Na6In2As3P (Cm)

This crystal was modelled from Na3AlAs2 (Ibam) by replacing 25% of the As by P in an ordered pattern, then replacing Al by In.

How was it computed?
The geometry is from r2SCAN (our DFT code, 500 eV cutoff) under symmetry constraints. Single-point runs followed with the hybrid HSE06 (our DFT code). Values from PBEsol (our DFT code) follow a separate relaxation.

Computing times, on virtual CPUs of a shared AMD EPYC server
Method | k-points | One run
r2SCAN (our DFT code) | 5×5×5 | 2.4 min on 1 CPU
PBEsol (our DFT code) | 5×5×5 | 94 s on 1 CPU
r2SCAN+D4 (our DFT code) | 5×5×5 | 2.2 min on 4 CPUs
HSE06 (our DFT code) | 3×3×3 | 46 s on 2 CPUs
DSH (our DFT code) | 3×3×3 | 79 s on 2 CPUs
One run is the wall time to compute the 12-atom cell from scratch, at fixed geometry with those k-points, plus any analysis of its bands, orbitals and charges, which differs between methods. One run of DSH (our DFT code) leaves out the run for its permittivity.

A machine-learned potential finds that this structure, once disturbed, distorts and gains at least 20 meV per atom. The formation energy's elemental references include orthorhombic P.

Where are the atoms?
The crystal is monoclinic, Cm (No. 8), with a = 15.618 Å, b = 6.554 Å, c = 6.641 Å, β = 115.1°. Its sites are Na 4b (0.0024, 0.248, 0.005), 2a (0.8168, 0, 0.105), 2a (0.1882, 0, 0.882), 2a (0.6850, 0, 0.476), 2a (0.3072, 0, 0.509); In 4b (0.0004, 0.249, 0.503); P 2a (0.1061, 0, 0.396); As 2a (0.8880, 0, 0.612), 2a (0.3894, 0, 0.170), 2a (0.6137, 0, 0.834).

What does the calculation predict?
Property | r2SCAN | HSE06 | PBEsol
Band gap (eV) | 1.00 | 1.14 | 0.45
Formation energy (eV/atom) | −0.544 | n/a | −0.379
Volume per atom (Å³) | 25.64 | n/a | 25.26
Harmonic-mean electron mass (m_e) | 0.120 | n/a | 0.070

In r2SCAN the gap is direct; the valence edge is mainly As p; the conduction edge is mainly Na s and As s. Local-orbital rev-vdW-DF2 in the program CP2K has no result, as its relaxation didn't settle in 14 steps. MS0 in the program VASP has no result, as its relaxation didn't settle in 14 steps.

What is known of its stability?
At 0 K, r2SCAN finds a vibration that is very soft or unstable.